Relaxed structures: B2NP

Biaxial strain was applied to B2NP in the (0001) plane. Positive strain is tensile. Indices refer to the conventional cell of the ordered crystal (R3m). The atoms and the rest of the lattice relaxed, so that the only stress is the imposed one.

B2NP (R3m), relaxed in LDA (VASP):
{"group": "R3m", "cell": {"a": 2.876, "c": 14.338}, "sites": [["B", "3a", 0, 0, 0.0132], ["B", "3a", 0, 0, 0.4892], ["N", "3a", 0, 0, 0.1223], ["P", "3a", 0, 0, 0.6252]]}

B2NP (R3m), -2% biaxial strain in the (0001) plane, relaxed in LDA (VASP):
{"group": "R3m", "cell": {"a": 2.818, "c": 14.424}, "sites": [["B", "3a", 0, 0, 0.0141], ["B", "3a", 0, 0, 0.4889], ["N", "3a", 0, 0, 0.1224], ["P", "3a", 0, 0, 0.6246]]}

B2NP (R3m), -1% biaxial strain in the (0001) plane, relaxed in LDA (VASP):
{"group": "R3m", "cell": {"a": 2.847, "c": 14.38}, "sites": [["B", "3a", 0, 0, 0.0137], ["B", "3a", 0, 0, 0.489], ["N", "3a", 0, 0, 0.1224], ["P", "3a", 0, 0, 0.6249]]}

B2NP (R3m), +1% biaxial strain in the (0001) plane, relaxed in LDA (VASP):
{"group": "R3m", "cell": {"a": 2.904, "c": 14.302}, "sites": [["B", "3a", 0, 0, 0.5107], ["B", "3a", 0, 0, 0.9871], ["N", "3a", 0, 0, 0.8777], ["P", "3a", 0, 0, 0.3745]]}

B2NP (R3m), +2% biaxial strain in the (0001) plane, relaxed in LDA (VASP):
{"group": "R3m", "cell": {"a": 2.933, "c": 14.268}, "sites": [["B", "3a", 0, 0, 0.0125], ["B", "3a", 0, 0, 0.4895], ["N", "3a", 0, 0, 0.1223], ["P", "3a", 0, 0, 0.6257]]}

B2NP (R3m), +2% biaxial strain in the (0001) plane, relaxed in r2SCAN (VASP):
{"group": "R3m", "cell": {"a": 2.966, "c": 14.354}, "sites": [["B", "3a", 0, 0, 0.5098], ["B", "3a", 0, 0, 0.9883], ["N", "3a", 0, 0, 0.878], ["P", "3a", 0, 0, 0.3739]]}

B2NP (R3m), +2% biaxial strain in the (0001) plane, other dimensions held, relaxed in LDA (VASP):
{"group": "R3m", "cell": {"a": 2.933, "c": 14.338}, "sites": [["B", "3a", 0, 0, 0.0126], ["B", "3a", 0, 0, 0.4895], ["N", "3a", 0, 0, 0.1221], ["P", "3a", 0, 0, 0.6257]]}
